Trigonal SrGa2B2O7 from first principles

The starting structure is a calculated one from the Alexandria database (agm002137170).

r2SCAN: meta-GGA DFT (our DFT code), gave the structure
MACE-MPA-0: machine-learned potential, relaxed for itself

Computing times, on virtual CPUs of a shared Intel Xeon server
Method | k-points | One run
r2SCAN (our DFT code) | 5×5×5 | 2 min on 1 CPU
r2SCAN (VASP) | 5×5×5 | not given
r2SCAN+rVV10 (our DFT code) | 5×5×5 | 57 s on 1 CPU
TASK (VASP) | 5×5×5 | not given
DD-r2SCANH (VASP) | 3×3×3 | not given
HSE06 (VASP) | 3×3×3 | not given
MACE-MPA-0 | n/a | under 1 s on 1 CPU
One run is the wall time to compute the 12-atom cell from scratch, at fixed geometry with those k-points, plus any analysis of its bands, orbitals and charges, which differs between methods. One run of DD-r2SCANH (VASP) leaves out the run for its permittivity.

data_SrGa2B2O7
_symmetry_space_group_name_H-M 'R32'
_symmetry_Int_Tables_number 155
_cell_length_a 4.939
_cell_length_b 4.939
_cell_length_c 24.948
_cell_angle_alpha 90
_cell_angle_beta 90
_cell_angle_gamma 120
loop_
_atom_site_label
_atom_site_fract_x
_atom_site_fract_y
_atom_site_fract_z
B1 0 0 0.2659
O1 0 0 0.5
O2 0.6282 0.0383 0.0648
Ga1 0 0 0.4301
Sr1 0 0 0

Sr has 6 O at 2.52 Å; Ga has 4 O at 1.74 to 1.86 Å; B has 3 O at 1.37 Å.

Property | r2SCAN | MACE-MPA-0
Formation energy (eV/atom) | −2.530 | −2.508

A sample of this composition has been made, with a cell that fits Cmcm (Park et al., 2000).

At 0 K, PBEsol in our DFT code finds it unstable, with imaginary vibration at the zone centre (down to 71i cm⁻¹).